Relaxed structures: NbRuCo4

Biaxial strain was applied to NbRuCo4 in the (111) plane. Positive strain is tensile. The atoms and the rest of the lattice relaxed, so that the only stress is the imposed one.

NbRuCo4 (F-43m), spin-polarized, relaxed in LDA (GPAW) (doubtful):
{"group": "F-43m", "cell": {"a": 6.502}, "sites": [["Co", "16e", 0.1241, 0.1241, 0.3759], ["Nb", "4a", 0, 0, 0], ["Ru", "4d", 0.25, 0.25, 0.75]]}

NbRuCo4 (F-43m), -0.75% biaxial strain in the (111) plane, spin-polarized, relaxed in PBEsol (VASP):
{"group": "R3m", "cell": {"a": 4.618, "c": 11.472}, "sites": [["Co", "3a", 0, 0, 0.3758], ["Co", "9b", 0.1672, 0.3345, 0.2081], ["Nb", "3a", 0, 0, 0.0001], ["Ru", "3a", 0, 0, 0.7499]]}

NbRuCo4 (F-43m), +0.75% biaxial strain in the (111) plane, spin-polarized, relaxed in PBEsol (VASP):
{"group": "R3m", "cell": {"a": 4.688, "c": 11.327}, "sites": [["Co", "3a", 0, 0, 0.6247], ["Co", "9b", 0.0017, 0.5009, 0.1251], ["Nb", "3a", 0, 0, 0.0001], ["Ru", "3a", 0, 0, 0.2499]]}

NbRuCo4 (F-43m), +1.5% biaxial strain in the (111) plane, spin-polarized, relaxed in PBEsol (VASP):
{"group": "R3m", "cell": {"a": 4.723, "c": 11.258}, "sites": [["Co", "3a", 0, 0, 0.3751], ["Co", "9b", 0.1677, 0.3354, 0.2083], ["Nb", "3a", 0, 0, 0.9999], ["Ru", "3a", 0, 0, 0.7503]]}

NbRuCo4 (F-43m), +1.5% biaxial strain in the (111) plane, spin-polarized, relaxed in LDA (GPAW) (doubtful):
{"group": "R3m", "cell": {"a": 4.667, "c": 11.144}, "sites": [["Co", "3a", 0, 0, 0.3754], ["Co", "9b", 0.1679, 0.3359, 0.2083], ["Nb", "3a", 0, 0, 0.9997], ["Ru", "3a", 0, 0, 0.7501]]}

NbRuCo4 (F-43m), +1.5% biaxial strain in the (111) plane, other dimensions held, spin-polarized, relaxed in PBEsol (VASP):
{"group": "R3m", "cell": {"a": 4.723, "c": 11.398}, "sites": [["Co", "3a", 0, 0, 0.3753], ["Co", "9b", 0.1675, 0.3351, 0.2082], ["Nb", "3a", 0, 0, 0.9999], ["Ru", "3a", 0, 0, 0.7502]]}
